Relaxed structures: BN

In BN, every N atom was replaced by P, As or Sb. Each began in the structure of BN, and the atoms and the lattice relaxed within its symmetry.

BSb (P63/mmc), relaxed in rev-vdW-DF2 (VASP):
{"group": "P6_3/mmc", "cell": {"a": 3.737, "c": 7.61}, "sites": [["B", "2b", 0, 0, 0.25], ["Sb", "2d", "1/3", "2/3", 0.75]]}
